Relaxed structures: WS2

The amount of V in a sheet of WS2 was varied, by putting it in place of one W atom in cells of 36, 21 and 12 atoms. In each cell the atoms and the in-plane lattice relaxed.

V substituting for W in a sheet of WS2, 8.33% V, spin-polarized, relaxed in PBEsol:
36
Lattice="0 -10.9054 0 9.4443 5.4527 0 0 0 16.1496" pbc="T T F"
S 0.035 -9.108 6.545
S 1.574 -6.368 6.51
S 4.724 -6.363 6.51
S 0.002 -3.636 6.51
S 3.146 -3.636 6.51
S 6.296 -3.633 6.51
S 1.574 -0.869 6.545
S 4.716 -0.905 6.51
S 7.868 -0.91 6.51
S 3.114 1.798 6.545
S 6.296 1.82 6.51
S 7.876 4.547 6.51
W 3.151 -7.273 8.075
W 1.574 -4.55 8.075
W 4.722 -4.544 8.075
W 7.871 -4.54 8.075
W 0.003 -1.819 8.075
W 3.145 -1.819 8.075
W 6.291 -1.815 8.075
W 9.441 -1.82 8.075
V 1.574 0.909 8.075
W 4.722 0.912 8.075
W 7.87 0.909 8.075
W 6.301 3.638 8.075
S 0.035 -9.108 9.604
S 1.574 -6.368 9.639
S 4.724 -6.363 9.639
S 0.002 -3.636 9.639
S 3.146 -3.636 9.639
S 6.296 -3.633 9.639
S 1.574 -0.869 9.604
S 4.716 -0.905 9.639
S 7.868 -0.91 9.639
S 3.114 1.798 9.604
S 6.296 1.82 9.639
S 7.876 4.547 9.639

V substituting for W in a sheet of WS2, 14.3% V, spin-polarized, relaxed in PBEsol:
21
Lattice="1.5745 -8.1816 0 6.2982 5.4544 0 0 0 16.1496" pbc="T T F"
S 1.609 -6.385 6.547
S 3.147 -3.641 6.512
S 6.303 -3.636 6.512
S 1.575 -0.868 6.547
S 4.721 -0.905 6.512
S 3.113 1.798 6.547
S 6.298 1.818 6.509
W 1.571 -4.547 8.075
W 4.731 -4.544 8.075
W 3.147 -1.825 8.075
W 6.293 -1.813 8.075
V 1.575 0.909 8.075
W 4.724 0.912 8.075
W 6.301 3.634 8.075
S 1.609 -6.385 9.603
S 3.147 -3.641 9.638
S 6.303 -3.636 9.638
S 1.575 -0.868 9.603
S 4.721 -0.905 9.638
S 3.113 1.798 9.603
S 6.298 1.818 9.64

V substituting for W in a sheet of WS2, 25% V, relaxed in PBEsol:
12
Lattice="3.1521 -5.4595 0 3.1521 5.4595 0 0 0 16.1496" pbc="T T F"
S 4.728 -0.91 6.514
S 3.185 -3.658 6.55
S 1.576 -0.872 6.55
S 3.12 1.801 6.55
W 3.151 -1.82 8.075
V 1.576 0.91 8.075
W 4.728 0.911 8.075
W 3.153 3.639 8.075
S 3.185 -3.658 9.6
S 1.576 -0.872 9.6
S 4.728 -0.91 9.636
S 3.12 1.801 9.6
